Relaxed structures: La2AgSi

In La2AgSi, every Ag atom was replaced by Cu, Cd or Au. Each began in the structure of La2AgSi, and the atoms and the lattice relaxed within its symmetry.

La2AgSi (Pmmm), relaxed in PBEsol (our DFT code):
{"group": "Pmmm", "cell": {"a": 3.424, "b": 3.92, "c": 7.484}, "sites": [["Ag", "1f", 0.5, 0.5, 0], ["La", "2q", 0, 0, 0.2678], ["Si", "1h", 0.5, 0.5, 0.5]]}

La2AgSi (Pmmm), relaxed in MS-B86bl (VASP):
{"group": "Pmmm", "cell": {"a": 3.517, "b": 3.958, "c": 7.551}, "sites": [["Ag", "1f", 0.5, 0.5, 0], ["La", "2q", 0, 0, 0.2687], ["Si", "1h", 0.5, 0.5, 0.5]]}

La2AgSi (Pmmm), relaxed in r2SCAN+SOC (our DFT code):
{"group": "Pmmm", "cell": {"a": 3.549, "b": 3.963, "c": 7.537}, "sites": [["Ag", "1f", 0.5, 0.5, 0], ["La", "2q", 0, 0, 0.2687], ["Si", "1h", 0.5, 0.5, 0.5]]}

La2AgSi (Pmmm), relaxed in HSE06 (our DFT code):
{"group": "Pmmm", "cell": {"a": 3.54, "b": 3.958, "c": 7.589}, "sites": [["Ag", "1f", 0.5, 0.5, 0], ["La", "2q", 0, 0, 0.2706], ["Si", "1h", 0.5, 0.5, 0.5]]}

La2AgSi (Pmmm), relaxed in optB88-vdW (SIESTA):
{"group": "Pmmm", "cell": {"a": 3.525, "b": 3.96, "c": 7.581}, "sites": [["Ag", "1f", 0.5, 0.5, 0], ["La", "2q", 0, 0, 0.2652], ["Si", "1h", 0.5, 0.5, 0.5]]}

La2CuSi (Pmmm), unstable to distortion according to a learned potential, relaxed in PBEsol (our DFT code):
{"group": "Pmmm", "cell": {"a": 3.393, "b": 3.867, "c": 7.198}, "sites": [["Cu", "1f", 0.5, 0.5, 0], ["La", "2q", 0, 0, 0.2549], ["Si", "1h", 0.5, 0.5, 0.5]]}

La2CuSi (Pmmm), unstable to distortion according to a learned potential, relaxed in MS-B86bl (VASP):
{"group": "Pmmm", "cell": {"a": 3.472, "b": 3.91, "c": 7.28}, "sites": [["Cu", "1f", 0.5, 0.5, 0], ["La", "2q", 0, 0, 0.2567], ["Si", "1h", 0.5, 0.5, 0.5]]}

La2CuSi (Pmmm), unstable to distortion according to a learned potential, relaxed in r2SCAN+SOC (our DFT code):
{"group": "Pmmm", "cell": {"a": 3.507, "b": 3.905, "c": 7.295}, "sites": [["Cu", "1f", 0.5, 0.5, 0], ["La", "2q", 0, 0, 0.2564], ["Si", "1h", 0.5, 0.5, 0.5]]}

La2CuSi (Pmmm), unstable to distortion according to a learned potential, relaxed in HSE06 (our DFT code):
{"group": "Pmmm", "cell": {"a": 3.511, "b": 3.899, "c": 7.361}, "sites": [["Cu", "1f", 0.5, 0.5, 0], ["La", "2q", 0, 0, 0.26], ["Si", "1h", 0.5, 0.5, 0.5]]}

La2CuSi (Pmmm), unstable to distortion according to a learned potential, relaxed in optB88-vdW (SIESTA):
{"group": "Pmmm", "cell": {"a": 3.483, "b": 3.905, "c": 7.316}, "sites": [["Cu", "1f", 0.5, 0.5, 0], ["La", "2q", 0, 0, 0.2523], ["Si", "1h", 0.5, 0.5, 0.5]]}

La2CdSi (Pmmm), relaxed in PBEsol (our DFT code):
{"group": "Pmmm", "cell": {"a": 3.45, "b": 4.068, "c": 7.443}, "sites": [["Cd", "1f", 0.5, 0.5, 0], ["La", "2q", 0, 0, 0.2762], ["Si", "1h", 0.5, 0.5, 0.5]]}

La2CdSi (Pmmm), relaxed in MS-B86bl (VASP):
{"group": "Pmmm", "cell": {"a": 3.546, "b": 4.089, "c": 7.547}, "sites": [["Cd", "1f", 0.5, 0.5, 0], ["La", "2q", 0, 0, 0.2769], ["Si", "1h", 0.5, 0.5, 0.5]]}

La2CdSi (Pmmm), relaxed in r2SCAN+SOC (our DFT code):
{"group": "Pmmm", "cell": {"a": 3.668, "b": 4.057, "c": 7.447}, "sites": [["Cd", "1f", 0.5, 0.5, 0], ["La", "2q", 0, 0, 0.2776], ["Si", "1h", 0.5, 0.5, 0.5]]}

La2CdSi (Pmmm), relaxed in HSE06 (our DFT code):
{"group": "Pmmm", "cell": {"a": 3.648, "b": 4.075, "c": 7.446}, "sites": [["Cd", "1f", 0.5, 0.5, 0], ["La", "2q", 0, 0, 0.2764], ["Si", "1h", 0.5, 0.5, 0.5]]}

La2CdSi (Pmmm), relaxed in optB88-vdW (SIESTA):
{"group": "Pmmm", "cell": {"a": 3.558, "b": 4.105, "c": 7.546}, "sites": [["Cd", "1f", 0.5, 0.5, 0], ["La", "2q", 0, 0, 0.2714], ["Si", "1h", 0.5, 0.5, 0.5]]}

La2AuSi (Pmmm), relaxed in PBEsol (our DFT code):
{"group": "Pmmm", "cell": {"a": 3.448, "b": 3.884, "c": 7.412}, "sites": [["Au", "1f", 0.5, 0.5, 0], ["La", "2q", 0, 0, 0.2618], ["Si", "1h", 0.5, 0.5, 0.5]]}

La2AuSi (Pmmm), relaxed in PBEsol+D3 (GPAW):
{"group": "Pmmm", "cell": {"a": 3.42, "b": 3.855, "c": 7.387}, "sites": [["Au", "1f", 0.5, 0.5, 0], ["La", "2q", 0, 0, 0.2629], ["Si", "1h", 0.5, 0.5, 0.5]]}

La2AuSi (Pmmm), relaxed in r2SCAN+SOC (our DFT code):
{"group": "Pmmm", "cell": {"a": 3.548, "b": 3.918, "c": 7.492}, "sites": [["Au", "1f", 0.5, 0.5, 0], ["La", "2q", 0, 0, 0.2618], ["Si", "1h", 0.5, 0.5, 0.5]]}

La2AuSi (Pmmm), relaxed in HSE06 (our DFT code):
{"group": "Pmmm", "cell": {"a": 3.561, "b": 3.917, "c": 7.489}, "sites": [["Au", "1f", 0.5, 0.5, 0], ["La", "2q", 0, 0, 0.263], ["Si", "1h", 0.5, 0.5, 0.5]]}

La2AuSi (Pmmm), relaxed in optB88-vdW (SIESTA):
{"group": "Pmmm", "cell": {"a": 3.533, "b": 3.917, "c": 7.528}, "sites": [["Au", "1f", 0.5, 0.5, 0], ["La", "2q", 0, 0, 0.26], ["Si", "1h", 0.5, 0.5, 0.5]]}

La2CuSi (Pmmm), held on the lattice of La2AgSi, relaxed in r2SCAN (our DFT code):
{"group": "Pmmm", "cell": {"a": 3.549, "b": 3.964, "c": 7.54}, "sites": [["Cu", "1f", 0.5, 0.5, 0], ["La", "2q", 0, 0, 0.2587], ["Si", "1h", 0.5, 0.5, 0.5]]}

La2CuSi (Pmmm), held on the lattice of La2AgSi, relaxed in PBEsol (our DFT code):
{"group": "Pmmm", "cell": {"a": 3.424, "b": 3.92, "c": 7.484}, "sites": [["Cu", "1f", 0.5, 0.5, 0], ["La", "2q", 0, 0, 0.2574], ["Si", "1h", 0.5, 0.5, 0.5]]}

La2CuSi (Pmmm), held on the lattice of La2AgSi, relaxed in MS-B86bl (VASP):
{"group": "Pmmm", "cell": {"a": 3.518, "b": 3.958, "c": 7.55}, "sites": [["Cu", "1f", 0.5, 0.5, 0], ["La", "2q", 0, 0, 0.2594], ["Si", "1h", 0.5, 0.5, 0.5]]}

La2CuSi (Pmmm), held on the lattice of La2AgSi, relaxed in r2SCAN+SOC (our DFT code):
{"group": "Pmmm", "cell": {"a": 3.549, "b": 3.963, "c": 7.537}, "sites": [["Cu", "1f", 0.5, 0.5, 0], ["La", "2q", 0, 0, 0.2586], ["Si", "1h", 0.5, 0.5, 0.5]]}

La2CuSi (Pmmm), held on the lattice of La2AgSi, relaxed in HSE06 (our DFT code):
{"group": "Pmmm", "cell": {"a": 3.54, "b": 3.958, "c": 7.588}, "sites": [["Cu", "1f", 0.5, 0.5, 0], ["La", "2q", 0, 0, 0.2627], ["Si", "1h", 0.5, 0.5, 0.5]]}

La2CuSi (Pmmm), held on the lattice of La2AgSi, relaxed in optB88-vdW (SIESTA):
{"group": "Pmmm", "cell": {"a": 3.525, "b": 3.96, "c": 7.581}, "sites": [["Cu", "1f", 0.5, 0.5, 0], ["La", "2q", 0, 0, 0.2543], ["Si", "1h", 0.5, 0.5, 0.5]]}
